In4NP2As (Amm2)

The starting structure is that of InP (F-43m), with 1/4 of the P replaced by N and 1/4 of the P replaced by As in one ordered arrangement.

How was it computed?
Our DFT code relaxed the cell in r2SCAN, with our DFT code's soft PAW datasets, plane waves to 500 eV, Gaussian smearing of 0.1 eV. A copy was also relaxed with PBEsol (our DFT code).

Computing times, on virtual CPUs of a shared AMD EPYC server
Method | k-points | One run
r2SCAN (our DFT code) | 9×5×5 | 1.8 min on 1 CPU
r2SCAN (VASP) | 9×5×5 | not given
PBEsol (our DFT code) | 9×5×5 | 64 s on 1 CPU
v2-sregTM (VASP) | 9×5×5 | not given
rSCAN (VASP) | 9×5×5 | not given
HSE06 (our DFT code) | 9×5×5 | 2.9 min on 6 CPUs
One run is the wall time to compute the 8-atom cell from scratch, at fixed geometry with those k-points, plus any analysis of its bands, orbitals and charges, which differs between methods.

The formation energy's elemental references include orthorhombic P. The hardness isn't simulated, but is estimated as 0.151 times the shear modulus, by Teter's empirical rule. In tests on known covalent crystals, that was typically within 20% of the measured hardness, and at times 50% off. It leaves out the hardening of real samples by alloying, dopants and other defects.

Where are the atoms?
The crystal is orthorhombic (Amm2). Its primitive cell in JSON:
{"lattice_angstrom": [[4.036, 0.0, 0.0], [0.0, 4.0753, 5.7363], [0.0, -4.0753, 5.7363]], "species": ["N", "P", "P", "As", "In", "In", "In", "In"], "fractional": [[0.0, 0.3737, 0.3737], [0.5, 0.8719, 0.3797], [0.5, 0.3797, 0.8719], [0.0, 0.8709, 0.8709], [0.0, 0.4805, 0.0379], [0.5, 0.4788, 0.4788], [0.5, 0.0066, 0.0066], [0.0, 0.0379, 0.4805]]}

What is known of its stability?
At 0 K, r2SCAN finds no imaginary vibration at the zone centre.

What does the calculation predict?
Property | Method and value
Formation energy (eV/atom) | r2SCAN gives −0.163, PBEsol gives −0.020
Volume per atom (Å³) | r2SCAN gives 23.59, PBEsol gives 23.28
Bulk modulus (GPa) | PBEsol gives 70
Vickers hardness estimate (GPa) | PBEsol gives 4.2

It has no band gap in r2SCAN.